Relaxed structures: Mg3Zn5Te8

The Mg and Zn atoms of Mg3Zn5Te8 were arranged in different patterns on the sites that they share. All patterns used one cell of 16 atoms with 8 of these sites, and the atoms and the lattice relaxed.

Mg3Zn5Te8 (Pmm2), Pmm2 order with 54% unlike pairs, relaxed in PBEsol (VASP):
{"group": "Pmm2", "cell": {"a": 4.373, "b": 17.538, "c": 6.244}, "sites": [["Mg", "1b", 0, 0.5, 0.4981], ["Mg", "2g", 0, 0.2458, 0.4993], ["Te", "1c", 0.5, 0, 0.262], ["Te", "1d", 0.5, 0.5, 0.2289], ["Te", "2g", 0, 0.1183, 0.7632], ["Te", "2g", 0, 0.3731, 0.761], ["Te", "2h", 0.5, 0.2476, 0.2291], ["Zn", "1a", 0, 0, 0.5046], ["Zn", "2h", 0.5, 0.1198, 0.0032], ["Zn", "2h", 0.5, 0.3739, 0.9974]]}

Mg3Zn5Te8 (Pmm2), Pmm2 order with 58% unlike pairs, relaxed in r2SCAN (VASP):
{"group": "Pmm2", "cell": {"a": 4.402, "b": 17.65, "c": 6.269}, "sites": [["Mg", "1c", 0.5, 0, 0.0004], ["Mg", "2g", 0, 0.3723, 0.4999], ["Te", "1a", 0, 0, 0.7314], ["Te", "1b", 0, 0.5, 0.7597], ["Te", "2g", 0, 0.2442, 0.7608], ["Te", "2h", 0.5, 0.129, 0.2602], ["Te", "2h", 0.5, 0.3743, 0.2318], ["Zn", "1d", 0.5, 0.5, 0.9988], ["Zn", "2g", 0, 0.1259, 0.5005], ["Zn", "2h", 0.5, 0.2479, 0.0008]]}

Mg3Zn5Te8 (Pmm2), Pmm2 order with 58% unlike pairs, relaxed in PBEsol (VASP):
{"group": "Pmm2", "cell": {"a": 4.372, "b": 17.552, "c": 6.242}, "sites": [["Mg", "1c", 0.5, 0, 0.002], ["Mg", "2g", 0, 0.3717, 0.4993], ["Te", "1a", 0, 0, 0.7298], ["Te", "1b", 0, 0.5, 0.7589], ["Te", "2g", 0, 0.2436, 0.7627], ["Te", "2h", 0.5, 0.1297, 0.2621], ["Te", "2h", 0.5, 0.3746, 0.2287], ["Zn", "1d", 0.5, 0.5, 0.9958], ["Zn", "2g", 0, 0.1261, 0.5015], ["Zn", "2h", 0.5, 0.2479, 0.0017]]}

Mg3Zn5Te8 (Pm), relaxed in r2SCAN (VASP):
{"group": "Pm", "cell": {"a": 6.242, "b": 4.404, "c": 17.712, "beta": 90.0}, "sites": [["Mg", "1a", 0.4998, 0, 0.2407], ["Mg", "1a", 0.5004, 0, 0.4953], ["Mg", "1b", 0.0007, 0.5, 0.6261], ["Te", "1a", 0.7336, 0, 0.629], ["Te", "1a", 0.7582, 0, 0.8733], ["Te", "1a", 0.7589, 0, 0.1125], ["Te", "1a", 0.7606, 0, 0.3681], ["Te", "1b", 0.2313, 0.5, 0.2413], ["Te", "1b", 0.2342, 0.5, 0.4917], ["Te", "1b", 0.2578, 0.5, 0.9951], ["Te", "1b", 0.2594, 0.5, 0.7549], ["Zn", "1a", 0.5005, 0, 0.7542], ["Zn", "1a", 0.5016, 0, 0.9931], ["Zn", "1b", 0.0003, 0.5, 0.1146], ["Zn", "1b", 0.0019, 0.5, 0.8747], ["Zn", "1b", 0.9992, 0.5, 0.367]]}

Mg3Zn5Te8 (Pm), relaxed in PBEsol (VASP):
{"group": "Pm", "cell": {"a": 6.205, "b": 4.372, "c": 17.635, "beta": 90.01}, "sites": [["Mg", "1a", 0.5001, 0, 0.2399], ["Mg", "1a", 0.5012, 0, 0.4956], ["Mg", "1b", 0.9987, 0.5, 0.6264], ["Te", "1a", 0.2389, 0, 0.1117], ["Te", "1a", 0.2395, 0, 0.8737], ["Te", "1a", 0.2407, 0, 0.3678], ["Te", "1a", 0.2693, 0, 0.6301], ["Te", "1b", 0.7392, 0.5, 0.7559], ["Te", "1b", 0.7399, 0.5, 0.9952], ["Te", "1b", 0.7704, 0.5, 0.4905], ["Te", "1b", 0.7714, 0.5, 0.2408], ["Zn", "1a", 0.4961, 0, 0.993], ["Zn", "1a", 0.4986, 0, 0.7556], ["Zn", "1b", 0.0039, 0.5, 0.3657], ["Zn", "1b", 0.9958, 0.5, 0.8753], ["Zn", "1b", 0.9981, 0.5, 0.1142]]}

Mg3Zn5Te8 (Pmm2), Pmm2 order with 25% unlike pairs, relaxed in r2SCAN (VASP):
{"group": "Pmm2", "cell": {"a": 4.406, "b": 17.77, "c": 6.212}, "sites": [["Mg", "1d", 0.5, 0.5, 0.9991], ["Mg", "2g", 0, 0.3667, 0.4996], ["Te", "1a", 0, 0, 0.7574], ["Te", "1b", 0, 0.5, 0.7324], ["Te", "2g", 0, 0.239, 0.7599], ["Te", "2h", 0.5, 0.1204, 0.2582], ["Te", "2h", 0.5, 0.3657, 0.2322], ["Zn", "1c", 0.5, 0, 0.0023], ["Zn", "2g", 0, 0.12, 0.5024], ["Zn", "2h", 0.5, 0.2397, 0.0012]]}

Mg3Zn5Te8 (Pmm2), Pmm2 order with 25% unlike pairs, relaxed in PBEsol (VASP):
{"group": "Pmm2", "cell": {"a": 4.373, "b": 17.711, "c": 6.171}, "sites": [["Mg", "1d", 0.5, 0.5, 0.9987], ["Mg", "2g", 0, 0.3656, 0.4995], ["Te", "1a", 0, 0, 0.7591], ["Te", "1b", 0, 0.5, 0.7284], ["Te", "2g", 0, 0.2377, 0.7609], ["Te", "2h", 0.5, 0.1199, 0.2596], ["Te", "2h", 0.5, 0.3646, 0.2286], ["Zn", "1c", 0.5, 0, 0.0042], ["Zn", "2g", 0, 0.1193, 0.5037], ["Zn", "2h", 0.5, 0.2385, 0.0017]]}
